Relaxed structures: YZr3Al8

One point defect at a time was put into YZr3Al8: Zr-on-Al antisite (site 1 of 4); Al vacancy (site 2 of 4). The perfect cell has 36 atoms. Its lattice was held, and the atoms relaxed.

YZr3Al8 (P3m1), relaxed in r2SCAN+SOC:
{"group": "P3m1", "cell": {"a": 5.324, "c": 8.896}, "sites": [["Al", "1c", "2/3", "1/3", 0.4361], ["Al", "1c", "2/3", "1/3", 0.9335], ["Al", "3d", 0.0073, 0.5037, 0.1911], ["Al", "3d", 0.3265, 0.1633, 0.6801], ["Y", "1a", 0, 0, 0.0004], ["Zr", "1a", 0, 0, 0.3711], ["Zr", "1b", "1/3", "2/3", 0.5008], ["Zr", "1b", "1/3", "2/3", 0.861]]}

A neutral Zr-on-Al antisite (site 1 of 4) in YZr3Al8 (P3m1), 36-atom cell, relaxed in r2SCAN:
{"group": "P31m", "cell": {"a": 9.223, "c": 8.894}, "sites": [["Al", "1a", 0, 0, 0.0688], ["Al", "2b", "1/3", "2/3", 0.0657], ["Al", "2b", "1/3", "2/3", 0.5629], ["Al", "3c", 0, 0.1742, 0.8187], ["Al", "3c", 0, 0.8284, 0.3173], ["Al", "6d", 0.1637, 0.4981, 0.8113], ["Al", "6d", 0.1638, 0.6663, 0.3161], ["Y", "3c", 0, 0.6653, 0.0015], ["Zr", "1a", 0, 0, 0.5701], ["Zr", "3c", 0, 0.3341, 0.1328], ["Zr", "3c", 0, 0.3355, 0.5001], ["Zr", "3c", 0, 0.6643, 0.6262]]}

A neutral Zr-on-Al antisite (site 1 of 4) in YZr3Al8 (P3m1), 36-atom cell, relaxed in PBEsol:
{"group": "P31m", "cell": {"a": 9.175, "c": 8.85}, "sites": [["Al", "1a", 0, 0, 0.0688], ["Al", "2b", "1/3", "2/3", 0.0655], ["Al", "2b", "1/3", "2/3", 0.5629], ["Al", "3c", 0, 0.1741, 0.8184], ["Al", "3c", 0, 0.8283, 0.3175], ["Al", "6d", 0.1635, 0.4979, 0.8115], ["Al", "6d", 0.1636, 0.6662, 0.316], ["Y", "3c", 0, 0.6654, 0.0015], ["Zr", "1a", 0, 0, 0.57], ["Zr", "3c", 0, 0.3341, 0.1326], ["Zr", "3c", 0, 0.3349, 0.5004], ["Zr", "3c", 0, 0.6649, 0.6262]]}

A neutral Zr-on-Al antisite (site 1 of 4) in YZr3Al8 (P3m1), 36-atom cell, relaxed in r2SCAN+SOC:
{"group": "P31m", "cell": {"a": 9.221, "c": 8.896}, "sites": [["Al", "1a", 0, 0, 0.9312], ["Al", "2b", "1/3", "2/3", 0.4371], ["Al", "2b", "1/3", "2/3", 0.9343], ["Al", "3c", 0, 0.1716, 0.6825], ["Al", "3c", 0, 0.8259, 0.1814], ["Al", "6d", 0.1637, 0.6656, 0.1887], ["Al", "6d", 0.1639, 0.4976, 0.6839], ["Y", "3c", 0, 0.3347, 0.9985], ["Zr", "1a", 0, 0, 0.4298], ["Zr", "3c", 0, 0.3358, 0.374], ["Zr", "3c", 0, 0.6645, 0.4998], ["Zr", "3c", 0, 0.666, 0.8673]]}

A neutral Al vacancy (site 2 of 4) in YZr3Al8 (P3m1), 36-atom cell, relaxed in r2SCAN (doubtful: the result may have an error that comes from the set-up or the analysis):
{"group": "P31m", "cell": {"a": 9.223, "c": 8.894}, "sites": [["Al", "1a", 0, 0, 0.5617], ["Al", "2b", "1/3", "2/3", 0.0668], ["Al", "2b", "1/3", "2/3", 0.5651], ["Al", "3c", 0, 0.1684, 0.8144], ["Al", "3c", 0, 0.8333, 0.309], ["Al", "6d", 0.1626, 0.4956, 0.809], ["Al", "6d", 0.1634, 0.6691, 0.3214], ["Y", "3c", 0, 0.6689, 0.9994], ["Zr", "3c", 0, 0.3328, 0.4999], ["Zr", "3c", 0, 0.3424, 0.1408], ["Zr", "3c", 0, 0.6673, 0.6285]]}

A neutral Al vacancy (site 2 of 4) in YZr3Al8 (P3m1), 36-atom cell, relaxed in PBEsol (doubtful: the result may have an error that comes from the set-up or the analysis):
{"group": "P31m", "cell": {"a": 9.175, "c": 8.85}, "sites": [["Al", "1a", 0, 0, 0.562], ["Al", "2b", "1/3", "2/3", 0.0667], ["Al", "2b", "1/3", "2/3", 0.5649], ["Al", "3c", 0, 0.1681, 0.8171], ["Al", "3c", 0, 0.8336, 0.307], ["Al", "6d", 0.1626, 0.4951, 0.809], ["Al", "6d", 0.1633, 0.6692, 0.3213], ["Y", "3c", 0, 0.668, 0.9994], ["Zr", "3c", 0, 0.3326, 0.4998], ["Zr", "3c", 0, 0.342, 0.1403], ["Zr", "3c", 0, 0.6675, 0.6288]]}

A neutral Al vacancy (site 2 of 4) in YZr3Al8 (P3m1), 36-atom cell, relaxed in r2SCAN+SOC (doubtful: the result may have an error that comes from the set-up or the analysis):
{"group": "P31m", "cell": {"a": 9.221, "c": 8.896}, "sites": [["Al", "1a", 0, 0, 0.4385], ["Al", "2b", "1/3", "2/3", 0.4349], ["Al", "2b", "1/3", "2/3", 0.9332], ["Al", "3c", 0, 0.1668, 0.6906], ["Al", "3c", 0, 0.8316, 0.1862], ["Al", "6d", 0.1627, 0.6671, 0.1909], ["Al", "6d", 0.1634, 0.4945, 0.6787], ["Y", "3c", 0, 0.3309, 0.0006], ["Zr", "3c", 0, 0.3326, 0.3714], ["Zr", "3c", 0, 0.658, 0.8591], ["Zr", "3c", 0, 0.6673, 0.5002]]}
